Relaxed structures: Mg2CdZnO4

Films of Mg2CdZnO4 with (100) faces were cut to different thicknesses. Each has the bulk's composition, and bare surfaces. Indices refer to the conventional cell of the ordered crystal (I-42m). On the tetragonal axes of the simpler crystal in which Zn and Cd aren't told apart, (100) is of the type {110}. The in-plane lattice was held at the bulk's, and all atoms relaxed.

Mg2CdZnO4 (I-42m), relaxed in r2SCAN+D3(BJ)-ATM:
{"group": "I-42m", "cell": {"a": 4.697, "c": 9.208}, "sites": [["Cd", "2a", 0, 0, 0], ["Mg", "4d", 0, 0.5, 0.25], ["O", "8i", 0.2304, 0.2304, 0.6352], ["Zn", "2b", 0, 0, 0.5]]}

The (100) surface of Mg2CdZnO4 (I-42m), 4.7 Å film, relaxed in r2SCAN:
16
Lattice="4.7083 0 0 0 9.2389 0 0 0 17.5382" pbc="T T F"
O 1.676 1.649 6.653
O 3.033 7.59 6.653
Zn 2.354 0 7.1
Cd 2.354 4.619 7.457
Mg 0.257 2.084 7.786
Mg 4.451 7.155 7.786
O 3.516 1.103 8.716
O 1.192 8.136 8.716
O 1.162 3.516 8.823
O 3.547 5.723 8.823
Mg 2.611 2.536 9.752
Mg 2.097 6.703 9.752
Cd 0 0 10.082
Zn 0 4.619 10.438
O 4.03 2.971 10.885
O 0.679 6.268 10.885

The (100) surface of Mg2CdZnO4 (I-42m), 4.7 Å film, relaxed in PBEsol:
16
Lattice="4.718 0 0 0 9.1928 0 0 0 17.5382" pbc="T T F"
O 1.705 1.659 6.681
O 3.013 7.534 6.681
Zn 2.359 0 7.17
Cd 2.359 4.596 7.454
Mg 0.245 2.081 7.793
Mg 4.473 7.111 7.793
O 3.509 1.072 8.704
O 1.209 8.12 8.704
O 1.15 3.524 8.834
O 3.568 5.669 8.834
Mg 2.604 2.515 9.746
Mg 2.114 6.678 9.746
Cd 0 0 10.084
Zn 0 4.596 10.368
O 4.064 2.937 10.857
O 0.654 6.256 10.857

The (100) surface of Mg2CdZnO4 (I-42m), 4.7 Å film, relaxed in r2SCAN+D3(BJ)-ATM:
16
Lattice="4.6974 0 0 0 9.2084 0 0 0 17.5382" pbc="T T F"
O 1.684 1.657 6.66
O 3.013 7.551 6.66
Zn 2.349 0 7.121
Cd 2.349 4.604 7.44
Mg 0.256 2.078 7.79
Mg 4.442 7.13 7.79
O 3.507 1.09 8.714
O 1.19 8.119 8.714
O 1.158 3.515 8.824
O 3.539 5.694 8.824
Mg 2.604 2.526 9.748
Mg 2.093 6.683 9.748
Cd 0 0 10.098
Zn 0 4.604 10.418
O 4.033 2.947 10.878
O 0.665 6.261 10.878

The (100) surface of Mg2CdZnO4 (I-42m), 7.1 Å film, relaxed in r2SCAN:
24
Lattice="4.7083 0 0 0 9.2389 0 0 0 19.8998" pbc="T T F"
O 1.606 1.595 6.571
O 3.102 7.643 6.571
Zn 2.354 0 7.104
Cd 2.354 4.619 7.589
Mg 0.194 2.077 7.673
Mg 4.514 7.162 7.673
O 3.495 1.301 8.7
O 1.213 7.938 8.7
O 1.086 3.452 8.819
O 3.622 5.787 8.819
Cd 0 0 9.95
Mg 2.354 2.267 9.95
Zn 0 4.619 9.95
Mg 2.354 6.972 9.95
O 3.622 3.452 11.081
O 1.086 5.787 11.081
O 1.213 1.301 11.2
O 3.495 7.938 11.2
Mg 4.514 2.077 12.226
Mg 0.194 7.162 12.226
Cd 2.354 4.619 12.31
Zn 2.354 0 12.795
O 3.102 1.595 13.329
O 1.606 7.643 13.329

The (100) surface of Mg2CdZnO4 (I-42m), 7.1 Å film, relaxed in PBEsol:
24
Lattice="4.718 0 0 0 9.1928 0 0 0 19.8998" pbc="T T F"
O 1.631 1.591 6.573
O 3.087 7.602 6.573
Zn 2.359 0 7.178
Cd 2.359 4.596 7.628
Mg 0.181 2.06 7.652
Mg 4.537 7.133 7.652
O 3.491 1.256 8.681
O 1.227 7.937 8.681
O 1.079 3.417 8.83
O 3.639 5.776 8.83
Cd 0 0 9.95
Mg 2.359 2.232 9.95
Zn 0 4.596 9.95
Mg 2.359 6.96 9.95
O 3.639 3.417 11.07
O 1.079 5.776 11.07
O 1.227 1.256 11.219
O 3.491 7.937 11.219
Mg 4.537 2.06 12.247
Mg 0.181 7.133 12.247
Cd 2.359 4.596 12.272
Zn 2.359 0 12.722
O 3.087 1.591 13.327
O 1.631 7.602 13.327

The (100) surface of Mg2CdZnO4 (I-42m), 7.1 Å film, relaxed in r2SCAN+D3(BJ)-ATM:
24
Lattice="4.6974 0 0 0 9.2084 0 0 0 19.8998" pbc="T T F"
O 1.609 1.598 6.577
O 3.089 7.611 6.577
Zn 2.349 0 7.136
Cd 2.349 4.604 7.585
Mg 0.188 2.072 7.671
Mg 4.509 7.136 7.671
O 3.482 1.288 8.697
O 1.216 7.921 8.697
O 1.083 3.438 8.822
O 3.614 5.77 8.822
Cd 0 0 9.95
Mg 2.349 2.26 9.95
Zn 0 4.604 9.95
Mg 2.349 6.948 9.95
O 3.614 3.438 11.078
O 1.083 5.77 11.078
O 1.216 1.288 11.203
O 3.482 7.921 11.203
Mg 4.509 2.072 12.228
Mg 0.188 7.136 12.228
Cd 2.349 4.604 12.315
Zn 2.349 0 12.764
O 3.089 1.598 13.323
O 1.609 7.611 13.323

The (100) surface of Mg2CdZnO4 (I-42m), 9.4 Å film, relaxed in r2SCAN:
32
Lattice="4.7083 0 0 0 9.2389 0 0 0 22.2615" pbc="T T F"
O 1.641 1.621 6.598
O 3.067 7.618 6.598
Zn 2.354 0 7.146
Cd 2.354 4.619 7.611
Mg 0.197 2.074 7.675
Mg 4.512 7.165 7.675
O 3.514 1.238 8.691
O 1.195 8.001 8.691
O 1.08 3.451 8.836
O 3.629 5.788 8.836
Mg 2.397 2.28 9.909
Mg 2.311 6.959 9.909
Cd 0 0 9.995
Zn 0 4.619 10.022
O 3.643 3.335 11.038
O 1.065 5.904 11.038
O 1.289 1.285 11.223
O 3.419 7.954 11.223
Zn 2.354 0 12.239
Cd 2.354 4.619 12.267
Mg 0.043 2.339 12.352
Mg 4.666 6.9 12.352
O 3.434 1.168 13.425
O 1.274 8.071 13.425
O 1.16 3.382 13.571
O 3.549 5.857 13.571
Mg 2.551 2.545 14.586
Mg 2.158 6.694 14.586
Cd 0 0 14.651
Zn 0 4.619 15.115
O 3.995 2.999 15.663
O 0.713 6.24 15.663

The (100) surface of Mg2CdZnO4 (I-42m), 9.4 Å film, relaxed in PBEsol:
32
Lattice="4.718 0 0 0 9.1928 0 0 0 22.2615" pbc="T T F"
O 1.666 1.616 6.597
O 3.052 7.576 6.597
Zn 2.359 0 7.202
Cd 2.359 4.596 7.637
Mg 0.186 2.054 7.657
Mg 4.532 7.138 7.657
O 3.514 1.201 8.681
O 1.204 7.991 8.681
O 1.069 3.425 8.834
O 3.649 5.767 8.834
Mg 2.394 2.259 9.901
Mg 2.324 6.934 9.901
Cd 0 0 10.007
Zn 0 4.596 10.019
O 3.644 3.319 11.031
O 1.074 5.873 11.031
O 1.285 1.277 11.231
O 3.433 7.916 11.231
Zn 2.359 0 12.243
Cd 2.359 4.596 12.254
Mg 0.035 2.338 12.36
Mg 4.682 6.855 12.36
O 3.428 1.171 13.427
O 1.29 8.022 13.427
O 1.155 3.395 13.581
O 3.563 5.798 13.581
Cd 0 0 14.624
Mg 2.545 2.542 14.604
Mg 2.173 6.651 14.604
Zn 0 4.596 15.06
O 4.025 2.98 15.664
O 0.693 6.213 15.664

The (100) surface of Mg2CdZnO4 (I-42m), 9.4 Å film, relaxed in r2SCAN+D3(BJ)-ATM:
32
Lattice="4.6974 0 0 0 9.2084 0 0 0 22.2615" pbc="T T F"
O 1.648 1.627 6.608
O 3.049 7.582 6.608
Zn 2.349 0 7.173
Cd 2.349 4.604 7.603
Mg 0.194 2.068 7.679
Mg 4.503 7.141 7.679
O 3.504 1.223 8.692
O 1.194 7.985 8.692
O 1.078 3.441 8.84
O 3.619 5.767 8.84
Mg 2.391 2.272 9.908
Mg 2.307 6.936 9.908
Cd 0 0 10.007
Zn 0 4.604 10.024
O 3.636 3.319 11.036
O 1.061 5.889 11.036
O 1.288 1.285 11.225
O 3.41 7.923 11.225
Zn 2.349 0 12.238
Cd 2.349 4.604 12.254
Mg 0.042 2.332 12.354
Mg 4.655 6.877 12.354
O 3.427 1.163 13.422
O 1.271 8.045 13.422
O 1.155 3.381 13.569
O 3.542 5.828 13.569
Mg 2.543 2.537 14.582
Mg 2.154 6.672 14.582
Cd 0 0 14.658
Zn 0 4.604 15.088
O 3.997 2.977 15.654
O 0.7 6.231 15.654

The (100) surface of Mg2CdZnO4 (I-42m), 11.8 Å film, relaxed in r2SCAN:
40
Lattice="4.7083 0 0 0 9.2389 0 0 0 24.6232" pbc="T T F"
O 1.637 1.615 6.594
O 3.071 7.624 6.594
Zn 2.354 0 7.144
Cd 2.354 4.619 7.626
Mg 0.193 2.068 7.672
Mg 4.515 7.171 7.672
O 3.512 1.244 8.698
O 1.196 7.994 8.698
O 1.074 3.443 8.833
O 3.635 5.796 8.833
Mg 2.388 2.277 9.918
Mg 2.32 6.962 9.918
Cd 0 0 9.998
Zn 0 4.619 10.008
O 3.618 3.371 11.038
O 1.09 5.868 11.038
O 1.288 1.277 11.23
O 3.42 7.962 11.23
Zn 2.354 0 12.312
Mg 0 2.311 12.312
Cd 2.354 4.619 12.312
Mg 0 6.928 12.312
O 3.42 1.277 13.393
O 1.288 7.962 13.393
O 1.09 3.371 13.586
O 3.618 5.868 13.586
Cd 0 0 14.625
Zn 0 4.619 14.615
Mg 2.32 2.277 14.706
Mg 2.388 6.962 14.706
O 3.635 3.443 15.791
O 1.074 5.796 15.791
O 1.196 1.244 15.926
O 3.512 7.994 15.926
Mg 4.515 2.068 16.952
Cd 2.354 4.619 16.998
Mg 0.193 7.171 16.952
Zn 2.354 0 17.479
O 3.071 1.615 18.029
O 1.637 7.624 18.029

The (100) surface of Mg2CdZnO4 (I-42m), 11.8 Å film, relaxed in PBEsol:
40
Lattice="4.718 0 0 0 9.1928 0 0 0 24.6232" pbc="T T F"
O 1.661 1.609 6.59
O 3.057 7.583 6.59
Zn 2.359 0 7.199
Mg 0.184 2.052 7.651
Cd 2.359 4.596 7.651
Mg 4.534 7.141 7.651
O 3.512 1.212 8.682
O 1.206 7.981 8.682
O 1.063 3.418 8.831
O 3.655 5.775 8.831
Mg 2.389 2.258 9.908
Mg 2.329 6.935 9.908
Cd 0 0 10
Zn 0 4.596 10.009
O 3.619 3.355 11.034
O 1.099 5.837 11.034
O 1.289 1.263 11.228
O 3.429 7.93 11.228
Zn 2.359 0 12.312
Mg 0 2.3 12.312
Cd 2.359 4.596 12.312
Mg 0 6.893 12.312
O 3.429 1.263 13.396
O 1.289 7.93 13.396
O 1.099 3.355 13.589
O 3.619 5.837 13.589
Cd 0 0 14.623
Zn 0 4.596 14.615
Mg 2.329 2.258 14.715
Mg 2.389 6.935 14.715
O 3.655 3.418 15.793
O 1.063 5.775 15.793
O 1.206 1.212 15.941
O 3.512 7.981 15.941
Mg 4.534 2.052 16.973
Cd 2.359 4.596 16.972
Mg 0.184 7.141 16.973
Zn 2.359 0 17.425
O 3.057 1.609 18.033
O 1.661 7.583 18.033

The (100) surface of Mg2CdZnO4 (I-42m), 11.8 Å film, relaxed in r2SCAN+D3(BJ)-ATM:
40
Lattice="4.6974 0 0 0 9.2084 0 0 0 24.6232" pbc="T T F"
O 1.644 1.62 6.606
O 3.054 7.589 6.606
Zn 2.349 0 7.174
Cd 2.349 4.604 7.622
Mg 0.19 2.063 7.677
Mg 4.507 7.146 7.677
O 3.501 1.232 8.701
O 1.196 7.976 8.701
O 1.071 3.432 8.839
O 3.626 5.776 8.839
Mg 2.382 2.27 9.919
Mg 2.316 6.938 9.919
Cd 0 0 10.008
Zn 0 4.604 10.013
O 3.609 3.358 11.039
O 1.088 5.851 11.039
O 1.286 1.275 11.233
O 3.411 7.934 11.233
Zn 2.349 0 12.312
Mg 0 2.304 12.312
Cd 2.349 4.604 12.312
Mg 0 6.904 12.312
O 3.411 1.275 13.39
O 1.286 7.934 13.39
O 1.088 3.358 13.584
O 3.609 5.851 13.584
Cd 0 0 14.615
Zn 0 4.604 14.61
Mg 2.316 2.27 14.704
Mg 2.382 6.938 14.704
O 3.626 3.432 15.785
O 1.071 5.776 15.785
O 1.196 1.232 15.922
O 3.501 7.976 15.922
Mg 4.507 2.063 16.947
Mg 0.19 7.146 16.947
Cd 2.349 4.604 17.001
Zn 2.349 0 17.45
O 3.054 1.62 18.017
O 1.644 7.589 18.017
